Monoclinic Li2YRhO4 from first principles

Li2YRhO4 was derived from Li2ScRhO4 (P2/m) by replacing Sc by Y.

The geometry is from PBEsol (VASP, 520 eV cutoff) under symmetry constraints. Single-point runs followed with the hybrid HSE06 (Quantum ESPRESSO). Values from the machine-learned potential SevenNet-l3i5 follow a separate relaxation.

Computing times, on virtual CPUs of a shared Intel Xeon server
Method | k-points | One run
PBEsol (VASP) | 5×8×5 | not given
r2SCAN (VASP) | 5×8×5 | not given
TASK (VASP) | 5×8×5 | not given
M06-HF (VASP) | 3×5×3 | not given
HSE06 (Quantum ESPRESSO) | 3×5×3 | 6.2 min on 16 CPUs
HSE06+BSE (VASP) | 6×9×5 | not given
SevenNet-l3i5 | n/a | 1.1 s on 1 CPU
One run is the wall time to compute the 8-atom cell from scratch, at fixed geometry with those k-points, plus any analysis of its bands, orbitals and charges, which differs between methods. The time of a method with +BSE in its name includes its semilocal bands and screening, but not the run whose gap it borrows.

A machine-learned potential finds that this structure, once disturbed, distorts and gains at least 9 meV per atom. The HSE06 k-mesh misses a band edge, which was reached by a step of 0.27 eV along the PBEsol bands.

The crystal is monoclinic (P2/m). Its primitive cell in fractional coordinates:
a, b, c = 5.099, 3.22, 5.301 Å; α, β, γ = 90°, 107.73°, 90°
Li 0 0 0
Li 0.5 0.5 0
O 0.2492 0 0.7521
O 0.7508 0 0.2479
O 0.3001 0.5 0.2687
O 0.6999 0.5 0.7313
Y 0 0.5 0.5
Rh 0.5 0 0.5

Property | Method and value
Band gap (eV) | PBEsol gives 1.23, HSE06 gives 3.08
Formation energy (eV/atom) | PBEsol gives −2.123, SevenNet-l3i5 gives −1.992
Volume per atom (Å³) | PBEsol gives 10.36, SevenNet-l3i5 gives 10.94
Bulk modulus (GPa) | PBEsol gives 109, SevenNet-l3i5 gives 91
Harmonic-mean electron mass (m_e) | PBEsol gives 1.406
Shear modulus (GPa) | PBEsol gives 52, SevenNet-l3i5 gives 38

In PBEsol the gap is indirect; the valence edge is mainly Rh d and O p. M06-HF typically makes a semiconductor's gap 4.5 eV too wide. The hybrid M06-HF in the program VASP disagrees on the band gap, giving 11.47 eV. Excitons were added by the Bethe-Salpeter equation (HSE06+BSE, in VASP), on r2SCAN bands moved rigidly to the gap of HSE06. In tests, such excitons' binding energies lay 10 to 90% above those of published calculations. The ions are held still. In a polar crystal their screening weakens the real binding, at times severalfold if it is well under 1 eV. In HSE06+BSE, the lowest direct exciton's binding energy is 1.47 eV. The binding energy counts from the smallest direct gap, and that exciton is dark or weak.

At 0 K, PBEsol finds it unstable, with imaginary vibration at the zone centre (down to 45i cm⁻¹).